Relaxed structures: Li2LaYSe4

In Li2LaYSe4, every La atom was replaced by Sc, In or Lu. Each began in the structure of Li2LaYSe4, and the atoms and the lattice relaxed within its symmetry.

Li2LaYSe4 (P2/m), relaxed in WC (GPAW):
{"group": "P2/m", "cell": {"a": 6.82, "b": 4.136, "c": 7.172, "beta": 110.51}, "sites": [["La", "1e", 0.5, 0.5, 0], ["Li", "1a", 0, 0, 0], ["Li", "1f", 0, 0.5, 0.5], ["Se", "2m", 0.2392, 0, 0.7345], ["Se", "2n", 0.2438, 0.5, 0.2585], ["Y", "1g", 0.5, 0, 0.5]]}

Li2ScYSe4 (P2/m), relaxed in WC (GPAW):
{"group": "P2/m", "cell": {"a": 6.756, "b": 3.92, "c": 6.787, "beta": 109.54}, "sites": [["Li", "1a", 0, 0, 0], ["Li", "1f", 0, 0.5, 0.5], ["Sc", "1e", 0.5, 0.5, 0], ["Se", "2m", 0.2545, 0, 0.7624], ["Se", "2n", 0.2481, 0.5, 0.2382], ["Y", "1g", 0.5, 0, 0.5]]}

Li2InYSe4 (P2/m), relaxed in PBEsol (our DFT code):
{"group": "P2/m", "cell": {"a": 6.81, "b": 3.956, "c": 6.831, "beta": 109.54}, "sites": [["In", "1e", 0.5, 0.5, 0], ["Li", "1a", 0, 0, 0], ["Li", "1f", 0, 0.5, 0.5], ["Se", "2m", 0.251, 0, 0.7625], ["Se", "2n", 0.2417, 0.5, 0.2475], ["Y", "1g", 0.5, 0, 0.5]]}

Li2InYSe4 (P2/m), relaxed in WC (GPAW):
{"group": "P2/m", "cell": {"a": 6.827, "b": 3.958, "c": 6.839, "beta": 109.57}, "sites": [["In", "1e", 0.5, 0.5, 0], ["Li", "1a", 0, 0, 0], ["Li", "1f", 0, 0.5, 0.5], ["Se", "2m", 0.2518, 0, 0.7623], ["Se", "2n", 0.2427, 0.5, 0.2476], ["Y", "1g", 0.5, 0, 0.5]]}

Li2LuYSe4 (P2/m), relaxed in PBEsol (our DFT code):
{"group": "P2/m", "cell": {"a": 6.776, "b": 3.973, "c": 6.878, "beta": 109.77}, "sites": [["Li", "1a", 0, 0, 0], ["Li", "1f", 0, 0.5, 0.5], ["Lu", "1e", 0.5, 0.5, 0], ["Se", "2m", 0.2476, 0, 0.7536], ["Se", "2n", 0.2455, 0.5, 0.2442], ["Y", "1g", 0.5, 0, 0.5]]}

Li2LuYSe4 (P2/m), relaxed in WC (GPAW):
{"group": "P2/m", "cell": {"a": 6.793, "b": 3.979, "c": 6.888, "beta": 109.74}, "sites": [["Li", "1a", 0, 0, 0], ["Li", "1f", 0, 0.5, 0.5], ["Lu", "1e", 0.5, 0.5, 0], ["Se", "2m", 0.2484, 0, 0.7535], ["Se", "2n", 0.2464, 0.5, 0.2448], ["Y", "1g", 0.5, 0, 0.5]]}

Li2LuYSe4 (P2/m), held on the lattice of Li2LaYSe4, relaxed in r2SCAN (our DFT code):
{"group": "P2/m", "cell": {"a": 6.944, "b": 4.18, "c": 7.253, "beta": 110.38}, "sites": [["Li", "1a", 0, 0, 0], ["Li", "1f", 0, 0.5, 0.5], ["Lu", "1e", 0.5, 0.5, 0], ["Se", "2m", 0.2595, 0, 0.7575], ["Se", "2n", 0.258, 0.5, 0.2479], ["Y", "1g", 0.5, 0, 0.5]]}

Li2LuYSe4 (P2/m), held on the lattice of Li2LaYSe4, relaxed in PBEsol (our DFT code):
{"group": "P2/m", "cell": {"a": 6.807, "b": 4.131, "c": 7.164, "beta": 110.54}, "sites": [["Li", "1a", 0, 0, 0], ["Li", "1f", 0, 0.5, 0.5], ["Lu", "1e", 0.5, 0.5, 0], ["Se", "2m", 0.2553, 0, 0.756], ["Se", "2n", 0.2539, 0.5, 0.2467], ["Y", "1g", 0.5, 0, 0.5]]}

Li2LuYSe4 (P2/m), held on the lattice of Li2LaYSe4, relaxed in WC (GPAW):
{"group": "P2/m", "cell": {"a": 6.821, "b": 4.136, "c": 7.173, "beta": 110.51}, "sites": [["Li", "1a", 0, 0, 0], ["Li", "1f", 0, 0.5, 0.5], ["Lu", "1e", 0.5, 0.5, 0], ["Se", "2m", 0.2558, 0, 0.7559], ["Se", "2n", 0.2545, 0.5, 0.2473], ["Y", "1g", 0.5, 0, 0.5]]}
